Relaxed structures: ScIn2AlN4

In ScIn2AlN4, every Sc atom was replaced by Ga or Y. Each began in the structure of ScIn2AlN4, and the atoms and the lattice relaxed within its symmetry.

ScIn2AlN4 (P4/mmm), unstable to distortion according to a learned potential, relaxed in PBEsol (VASP):
{"group": "P4/mmm", "cell": {"a": 4.492, "c": 4.51}, "sites": [["Al", "1b", 0, 0, 0.5], ["In", "2f", 0, 0.5, 0], ["N", "1a", 0, 0, 0], ["N", "1c", 0.5, 0.5, 0], ["N", "2e", 0, 0.5, 0.5], ["Sc", "1d", 0.5, 0.5, 0.5]]}

GaIn2AlN4 (P4/mmm), unstable to distortion according to a learned potential, relaxed in r2SCAN (VASP):
{"group": "P4/mmm", "cell": {"a": 4.45, "c": 4.44}, "sites": [["Al", "1b", 0, 0, 0.5], ["Ga", "1d", 0.5, 0.5, 0.5], ["In", "2f", 0, 0.5, 0], ["N", "1a", 0, 0, 0], ["N", "1c", 0.5, 0.5, 0], ["N", "2e", 0, 0.5, 0.5]]}

GaIn2AlN4 (P4/mmm), unstable to distortion according to a learned potential, relaxed in PBEsol (VASP):
{"group": "P4/mmm", "cell": {"a": 4.446, "c": 4.435}, "sites": [["Al", "1b", 0, 0, 0.5], ["Ga", "1d", 0.5, 0.5, 0.5], ["In", "2f", 0, 0.5, 0], ["N", "1a", 0, 0, 0], ["N", "1c", 0.5, 0.5, 0], ["N", "2e", 0, 0.5, 0.5]]}

YIn2AlN4 (P4/mmm), unstable to distortion according to a learned potential, relaxed in PBEsol (VASP):
{"group": "P4/mmm", "cell": {"a": 4.607, "c": 4.621}, "sites": [["Al", "1b", 0, 0, 0.5], ["In", "2f", 0, 0.5, 0], ["N", "1a", 0, 0, 0], ["N", "1c", 0.5, 0.5, 0], ["N", "2e", 0, 0.5, 0.5], ["Y", "1d", 0.5, 0.5, 0.5]]}

GaIn2AlN4 (P4/mmm), held on the lattice of ScIn2AlN4, relaxed in r2SCAN (VASP):
{"group": "P4/mmm", "cell": {"a": 4.505, "c": 4.523}, "sites": [["Al", "1b", 0, 0, 0.5], ["Ga", "1d", 0.5, 0.5, 0.5], ["In", "2f", 0, 0.5, 0], ["N", "1a", 0, 0, 0], ["N", "1c", 0.5, 0.5, 0], ["N", "2e", 0, 0.5, 0.5]]}

GaIn2AlN4 (P4/mmm), held on the lattice of ScIn2AlN4, relaxed in PBEsol (VASP):
{"group": "P4/mmm", "cell": {"a": 4.492, "c": 4.51}, "sites": [["Al", "1b", 0, 0, 0.5], ["Ga", "1d", 0.5, 0.5, 0.5], ["In", "2f", 0, 0.5, 0], ["N", "1a", 0, 0, 0], ["N", "1c", 0.5, 0.5, 0], ["N", "2e", 0, 0.5, 0.5]]}
